Crystal record: V2Ti2O7 (Ima2)

The starting structure is that of Sb2Pb2O7 (Ima2), with Sb replaced by V, and Pb replaced by Ti.

VASP relaxed the atoms and the lattice in PBE+U, with PBE PAW potentials (O, Ti_pv, V_pv), a 520 eV cutoff, Gaussian smearing of 0.05 eV, U = 3.25 eV on V d and 4×4×4 k-points along the computed cell's own vectors. r2SCAN was run once at that geometry, with no U, from the same starting spins. The spins are collinear and spin–orbit coupling is left out, so no moment has an orbital part. An atom's moment is the part within a sphere round it, so the atoms' moments needn't add up to the cell's. In a test, such moments on V to Ni lay typically 0.2 to 0.4 μB from measured ordered moments. In a test, a search of spin orders like the one below ended with antiparallel spins for three in four known antiferromagnets, and with parallel ones for seven in eight ferromagnets.

Computing times, on virtual CPUs of a shared server
Method | k-points | Work | Runs | Total CPU time
PBE+U (VASP) | 4×4×4 | 1 cell of 22 atoms, relaxed | 5 | 3.7 h
r2SCAN (VASP) | 4×4×4 | 1 cell of 22 atoms, fixed geometry | 1 | 90 min
A total includes any relaxation, mostly from another method's geometry, and further runs for band edges, spin states, other properties or references, whose cells and meshes can differ.

A machine-learned potential finds that the relaxed structure, once disturbed, distorts and gains about 147 meV per atom or more. The atoms moved far, or the cell changed much in shape, as it relaxed. So its bonds may not be those of the starting structure. The PBE+U formation energy is against the pure elements, each relaxed by the same method but with no U on V. It includes the fitted corrections of Wang et al. (2021) that the Materials Project uses: −0.687 eV for each O and −1.700 eV for each V. In a test on known compounds, such values lay typically 0.05 eV per atom from measured enthalpies, and over 0.18 in one case of ten. It doesn't show whether the crystal is stable against other compounds.

The crystal is orthorhombic (Ima2). Its 22-atom cell in POSCAR format:
V2Ti2O7
1.0
-5.1866 3.4658 3.786
5.1866 -3.4658 3.786
5.1866 3.4658 -3.786
O Ti V
14 4 4
Direct
0.9153 0.3073 0.3386
0.9686 0.5766 0.6614
0.9153 0.0766 0.108
0.9686 0.8073 0.892
0.498 0.3668 0.304
0.0627 0.194 0.696
0.498 0.694 0.6312
0.0627 0.8668 0.3688
0.4739 0.9352 0.314
0.6212 0.1599 0.686
0.4739 0.6599 0.0388
0.6212 0.4352 0.9612
0.0886 0.5076 0.081
0.4265 0.0076 0.919
0.6971 0.637 0.5602
0.0768 0.137 0.4398
0.3772 0.8772 0.5
0.3772 0.3772 0
0.8141 0.2848 0.0293
0.2555 0.7848 0.9707
0.767 0.267 0.5
0.767 0.767 0

Spin moments in μB, in the same order of atoms:
PBE+U: −0.05 −0.05 −0.05 −0.05 −0.01 −0.01 −0.01 −0.01 −0.01 −0.01 −0.01 −0.01 −0.09 −0.09 0.76 0.76 0.09 0.09 1.10 1.10 1.93 1.93
r2SCAN: −0.06 −0.06 −0.06 −0.06 −0.01 −0.01 −0.01 −0.01 −0.01 −0.01 −0.01 −0.01 −0.10 −0.10 0.81 0.81 0.12 0.12 1.08 1.08 1.87 1.87

Net spin moment of the 22-atom cell: PBE+U gives 8.00 μB, r2SCAN gives 8.00 μB
Formation energy: PBE+U gives −2.766 eV/atom
Volume: PBE+U gives 12.37 Å³ per atom

In PBE+U the state given has parallel spins, and a gap at the computed k-points. Its spins started with sizes of 0.6 μB on Ti and 3 μB on V. The crystal was first relaxed from a start with parallel spins, and two other patterns of signs were then tried at that geometry. The first state is the one given. The nearest other had antiparallel spins that don't cancel, with a net moment of 4.00 μB for this cell, and lay 6 meV per atom of Ti or V above it. So small a difference leaves the true order open. The relaxation kept the symmetry of the atoms and their starting spins. Any distortions of under 0.02 Å were then averaged out.